Sc6FeSe2 (P-62m)

The starting structure is a calculated one from the Alexandria database (agm002184180).

Method
r2SCAN: meta-GGA DFT (VASP), gave the structure
HSE06: hybrid DFT (VASP), at the r2SCAN geometry
PBEsol: plane-wave DFT (VASP), relaxed for itself

Computing times, on virtual CPUs of a shared Intel Xeon server
Method | k-points | One run
r2SCAN (VASP) | 5×5×9 | not given
r2SCAN (GPAW) | 5×5×9 | 58 min on 8 CPUs
PBEsol (VASP) | 5×5×9 | not given
SCAN (GPAW) | 5×5×9 | 21 min on 4 CPUs
mBEEF (VASP) | 5×5×9 | not given
HSE06 (VASP) | 6×6×8 | not given
PBEsol+DMFT (w2dynamics) | 10×6×6 | not given
One run is the wall time to compute the 9-atom cell from scratch, at fixed geometry with those k-points, plus any analysis of its bands, orbitals and charges, which differs between methods. HSE06 (VASP) takes its exact exchange from every second k-point along each axis. DMFT's k-points and times are for primitive cells, which can have fewer atoms, and one run covers its bands and all the iterations of its loop.

The properties listed below are for a state with no moment on Fe. HSE06 tends to make a metal's bands too wide and its moments too large, so a GGA is often nearer to measurement. The density of states is a broadened average over interpolated bands, and can be 20% or more from the value at the Fermi level itself.

Structure
The crystal is hexagonal (P-62m). Its primitive cell in JSON:
{"lattice_angstrom": [[7.404, 0.0, 0.0], [-3.702, 6.4121, 0.0], [0.0, 0.0, 3.7122]], "species": ["Sc", "Sc", "Sc", "Sc", "Sc", "Sc", "Fe", "Se", "Se"], "fractional": [[0.0, 0.6034, 0.0], [0.6034, 0.0, 0.0], [0.3966, 0.3966, 0.0], [0.0, 0.2408, 0.5], [0.2408, 0.0, 0.5], [0.7592, 0.7592, 0.5], [0.0, 0.0, 0.0], [0.6667, 0.3333, 0.5], [0.3333, 0.6667, 0.5]]}

Properties
Formation energy (eV/atom): r2SCAN gives −0.772, PBEsol gives −0.811
Volume per atom (Å³): r2SCAN gives 19.58, PBEsol gives 18.83
Density of states at E_F (states/eV per atom): r2SCAN gives 1.01, HSE06 gives 0.53, PBEsol gives 1.05

It has no band gap in r2SCAN, and the states at the Fermi level are mainly Sc d and Fe d. It has none in HSE06 either. Dynamical mean-field theory (PBEsol+DMFT in w2dynamics; U = 6.6 eV and J = 0.82 eV on Fe d; a static U of 3 eV on Se p) describes the paramagnet at 600 K. Such results depend on U and J, and some true Mott insulators stay metals. The paramagnet is a Fermi liquid. It has a mass enhancement of 1.1 and no large unscreened d moment.

Stability
At 0 K, the machine-learned potential SevenNet-0 finds no imaginary vibration in a supercell of 18 atoms.